RbCdNiF6 (Imma)

The starting structure is that of CsMnVF6 (Imma), with V replaced by Ni, Cs replaced by Rb, and Mn replaced by Cd.

VASP relaxed the atoms and the lattice in PBE+U, with PBE PAW potentials (F, Ni_pv, Rb_sv, Cd), a 520 eV cutoff, Gaussian smearing of 0.05 eV, U = 6.2 eV on Ni d and 4×4×4 k-points along the computed cell's own vectors. r2SCAN was run once at that geometry, with no U, from the same starting spins. The spins are collinear and spin–orbit coupling is left out, so no moment has an orbital part. An atom's moment is the part within a sphere round it, so the atoms' moments needn't add up to the cell's. In a test, such moments on V to Ni lay typically 0.2 to 0.4 μB from measured ordered moments. In a test, a search of spin orders like the one below ended with antiparallel spins for three in four known antiferromagnets, and with parallel ones for seven in eight ferromagnets.

Computing times, on virtual CPUs of a shared Intel Xeon server
Method | k-points | Work | Runs | Total CPU time
PBE+U (VASP) | 4×4×4 | 1 cell of 18 atoms, relaxed | 16 | 18 h
r2SCAN (VASP) | 4×4×4 | 1 cell of 18 atoms, fixed geometry | 1 | 2.3 h
A total includes any relaxation, mostly from another method's geometry, and further runs for band edges, spin states, other properties or references, whose cells and meshes can differ.

The atoms moved far, or the cell changed much in shape, as it relaxed. So its bonds may not be those of the starting structure. The PBE+U formation energy is against the pure elements, each relaxed by the same method but with no U on Ni. It includes the fitted corrections of Wang et al. (2021) that the Materials Project uses: −0.462 eV for each F and −2.541 eV for each Ni. In a test on known compounds, such values lay typically 0.05 eV per atom from measured enthalpies, and over 0.18 in one case of ten. It doesn't show whether the crystal is stable against other compounds.

Property | Method and value
Net spin moment of the 18-atom cell | PBE+U gives 0.00 μB, r2SCAN gives 0.00 μB
Formation energy | PBE+U gives −2.411 eV/atom
Volume | PBE+U gives 15.43 Å³ per atom

In PBE+U the state given has antiparallel spins that cancel, and a gap at the computed k-points. Its spins started with sizes of 1 μB on Ni. The crystal was first relaxed from a start with parallel spins, and one other pattern of signs was then tried at that geometry. That lay 18 meV per atom of Ni below the first state, so it was relaxed in its turn and is the one given. The first had parallel spins, with a net moment of 2.00 μB for this cell. An order that wasn't tried may lie lower. The same was done from high starting moments on Ni, which ended 5 meV per atom higher, with up to 2.3 μB on Ni. The relaxation kept the symmetry of the atoms and their starting spins. Any distortions of under 0.02 Å were then averaged out.

The crystal is orthorhombic (Imma). Its 18-atom cell in JSON:
{"lattice_angstrom": [[-3.686, 3.8094, 4.9462], [3.686, -3.8094, 4.9462], [3.686, 3.8094, -4.9462]], "species": ["F", "F", "F", "F", "F", "F", "F", "F", "F", "F", "F", "F", "Ni", "Ni", "Rb", "Rb", "Cd", "Cd"], "fractional": [[0.3144, 0.0644, 0.25], [0.6163, 0.3663, 0.25], [0.1003, 0.9529, 0.7946], [0.6582, 0.3056, 0.7054], [0.1003, 0.3056, 0.1474], [0.6582, 0.9529, 0.3526], [0.6856, 0.9356, 0.75], [0.3837, 0.6337, 0.75], [0.8997, 0.0471, 0.2054], [0.3418, 0.6944, 0.2946], [0.8997, 0.6944, 0.8526], [0.3418, 0.0471, 0.6474], [0.5, 0.0, 0.5], [0.0, 0.0, 0.0], [0.0978, 0.3478, 0.75], [0.9022, 0.6522, 0.25], [0.5, 0.5, 0.5], [0.5, 0.0, 0.0]]}

Spin moments in μB, in the same order of atoms:
PBE+U: 0.00 0.00 0.04 −0.04 0.04 −0.04 0.00 0.00 0.04 −0.04 0.04 −0.04 1.05 −1.05 0.00 0.00 0.00 0.00
r2SCAN: 0.00 0.00 0.02 −0.02 0.02 −0.02 0.00 0.00 0.02 −0.02 0.02 −0.02 0.90 −0.90 0.00 0.00 0.00 0.00